Orthorhombic Cd3Be2Se5 from first principles

Cd3Be2Se5 was built from Cd3Hg2Se5 (Imm2; itself made from CdSe by substitution) by replacing Hg by Be.

We optimised the atoms and lattice with plane-wave HSE06 in VASP, keeping the symmetry. We then ran mBEEF (VASP) on the result. For comparison we relaxed it with r2SCAN (VASP) and the machine-learned potential PET-OMAD-S.

Computing times, on virtual CPUs of a shared Intel Xeon server
Method | k-points | One run
HSE06 (VASP) | 3×3×3 | 5.9 min on 4 CPUs
r2SCAN (VASP) | 6×6×6 | 3.7 min on 2 CPUs
mBEEF (VASP) | 6×6×6 | 6.6 min on 1 CPU
PET-OMAD-S | n/a | under 1 s on 1 CPU
One run is the wall time to compute the 10-atom cell from scratch, at fixed geometry with those k-points, plus any analysis of its bands, orbitals and charges, which differs between methods. Semilocal runs correct the energies, forces and stresses of HSE06 (VASP) for a coarse k-mesh, and a single run's time leaves them out.

mBEEF is a meta-GGA that was fitted to molecules, solids and adsorption together. mBEEF typically makes a semiconductor's gap 0.5 eV too narrow. The HSE06 k-mesh is coarse, which can put its gap about 0.1 eV off.

Property | HSE06 | r2SCAN | PET-OMAD-S | mBEEF
Band gap (eV) | 2.23 | 1.73 | n/a | 1.96
Formation energy (eV/atom) | −0.770 | −0.775 | −0.619 | n/a
Volume per atom (Å³) | 23.54 | 23.60 | 23.01 | n/a
Bulk modulus (GPa) | n/a | n/a | 59 | n/a
Harmonic-mean electron mass (m_e) | n/a | 0.157 | n/a | 0.174
Harmonic-mean hole mass (m_e) | n/a | 0.35 | n/a | 0.39

In HSE06 the gap is direct; the valence edge is mainly Se p; the conduction edge is mainly Se s and Cd s.

At 0 K, PET-OMAD-S finds no imaginary vibration in a supercell of 80 atoms.

data_Cd3Be2Se5
_symmetry_space_group_name_H-M 'Imm2'
_symmetry_Int_Tables_number 44
_cell_length_a 3.984
_cell_length_b 20.08
_cell_length_c 5.885
_cell_angle_alpha 90
_cell_angle_beta 90
_cell_angle_gamma 90
loop_
_atom_site_label
_atom_site_fract_x
_atom_site_fract_y
_atom_site_fract_z
Se1 0 0.4011 0.7004
Se2 0 0.186 0.7835
Se3 0 0 0.796
Cd1 0 0.3022 0.9946
Cd2 0.5 0 0.4996
Be1 0 0.0948 0.9987

Be has 4 Se at 2.23 to 2.32 Å; Cd has 4 Se at 2.63 to 2.65 Å.